Relaxed structures: BaNi3Zn2

One point defect at a time was put into BaNi3Zn2: Zn vacancy; Ne interstitial. The perfect cell has 36 atoms. Its lattice was held, and the atoms relaxed.

A neutral Zn vacancy in BaNi3Zn2 (P6/mmm), 36-atom cell, relaxed in r2SCAN:
{"group": "R32", "cell": {"a": 9.375, "c": 22.957}, "sites": [["Ba", "9d", 0, 0.6656, 0], ["Ba", "9e", 0, 0.6981, 0.5], ["Ni", "18f", 0, 0.1717, 0.4162], ["Ni", "18f", 0.0041, 0.1661, 0.7492], ["Ni", "18f", 0.0041, 0.1669, 0.9168], ["Zn", "3a", 0, 0, 0], ["Zn", "6c", 0, 0, 0.1668], ["Zn", "6c", 0, 0, 0.3356], ["Zn", "9d", 0, 0.3311, 0], ["Zn", "9e", 0, 0.356, 0.5]]}

A neutral Zn vacancy in BaNi3Zn2 (P6/mmm), 36-atom cell, relaxed in PBEsol:
{"group": "R32", "cell": {"a": 9.25, "c": 22.943}, "sites": [["Ba", "9d", 0, 0.6967, 0], ["Ba", "9e", 0, 0.6662, 0.5], ["Ni", "18f", 0.0003, 0.1693, 0.9169], ["Ni", "18f", 0.0036, 0.166, 0.2493], ["Ni", "18f", 0.0038, 0.1673, 0.417], ["Zn", "3b", 0, 0, 0.5], ["Zn", "6c", 0, 0, 0.1647], ["Zn", "6c", 0, 0, 0.3334], ["Zn", "9d", 0, 0.3546, 0], ["Zn", "9e", 0, 0.3326, 0.5]]}

A neutral Zn vacancy in BaNi3Zn2 (P6/mmm), 36-atom cell, relaxed in r2SCAN+rVV10:
{"group": "R32", "cell": {"a": 9.315, "c": 22.883}, "sites": [["Ba", "9d", 0, 0.6659, 0], ["Ba", "9e", 0, 0.6975, 0.5], ["Ni", "18f", 0.0002, 0.1706, 0.4167], ["Ni", "18f", 0.004, 0.1661, 0.7493], ["Ni", "18f", 0.0042, 0.1672, 0.9169], ["Zn", "3a", 0, 0, 0], ["Zn", "6c", 0, 0, 0.1667], ["Zn", "6c", 0, 0, 0.3355], ["Zn", "9d", 0, 0.3319, 0], ["Zn", "9e", 0, 0.3556, 0.5]]}

A neutral Ne interstitial in BaNi3Zn2 (P6/mmm), 36-atom cell, relaxed in r2SCAN:
{"group": "R3m", "cell": {"a": 9.375, "c": 22.957}, "sites": [["Ba", "3a", 0, 0, 0.1556], ["Ba", "3a", 0, 0, 0.3117], ["Ba", "3a", 0, 0, 0.4576], ["Ba", "3a", 0, 0, 0.6006], ["Ba", "3a", 0, 0, 0.8291], ["Ba", "3a", 0, 0, 0.9938], ["Ne", "3a", 0, 0, 0.713], ["Ni", "9b", 0.0005, 0.5003, 0.0756], ["Ni", "9b", 0.0039, 0.5019, 0.5763], ["Ni", "9b", 0.0091, 0.5046, 0.7404], ["Ni", "9b", 0.0121, 0.5061, 0.9081], ["Ni", "9b", 0.1718, 0.3436, 0.7438], ["Ni", "9b", 0.1746, 0.3492, 0.5753], ["Zn", "18c", 0.005, 0.3378, 0.1593], ["Zn", "18c", 0.0097, 0.3428, 0.3263]]}

A neutral Ne interstitial in BaNi3Zn2 (P6/mmm), 36-atom cell, relaxed in PBEsol:
{"group": "R3m", "cell": {"a": 9.25, "c": 22.943}, "sites": [["Ba", "3a", 0, 0, 0.0115], ["Ba", "3a", 0, 0, 0.1738], ["Ba", "3a", 0, 0, 0.3303], ["Ba", "3a", 0, 0, 0.4747], ["Ba", "3a", 0, 0, 0.6158], ["Ba", "3a", 0, 0, 0.8456], ["Ne", "3a", 0, 0, 0.7281], ["Ni", "9b", 0.001, 0.5005, 0.094], ["Ni", "9b", 0.0037, 0.5019, 0.5946], ["Ni", "9b", 0.0094, 0.5047, 0.7585], ["Ni", "9b", 0.0138, 0.5069, 0.9265], ["Ni", "9b", 0.1723, 0.3446, 0.7623], ["Ni", "9b", 0.1754, 0.3507, 0.5935], ["Zn", "18c", 0.0056, 0.3381, 0.1776], ["Zn", "18c", 0.0106, 0.344, 0.3445]]}

A neutral Ne interstitial in BaNi3Zn2 (P6/mmm), 36-atom cell, relaxed in r2SCAN+rVV10:
{"group": "R3m", "cell": {"a": 9.315, "c": 22.883}, "sites": [["Ba", "3a", 0, 0, 0.1622], ["Ba", "3a", 0, 0, 0.3911], ["Ba", "3a", 0, 0, 0.5335], ["Ba", "3a", 0, 0, 0.6789], ["Ba", "3a", 0, 0, 0.8352], ["Ba", "3a", 0, 0, 0.9972], ["Ne", "3a", 0, 0, 0.2786], ["Ni", "9b", 0.0003, 0.5001, 0.9154], ["Ni", "9b", 0.0097, 0.5049, 0.5804], ["Ni", "9b", 0.0162, 0.5081, 0.749], ["Ni", "9b", 0.1686, 0.3372, 0.7479], ["Ni", "9b", 0.1713, 0.3426, 0.584], ["Ni", "9b", 0.1729, 0.3458, 0.4162], ["Zn", "18c", 0.0001, 0.3233, 0.3314], ["Zn", "18c", 0.0006, 0.3288, 0.4983]]}
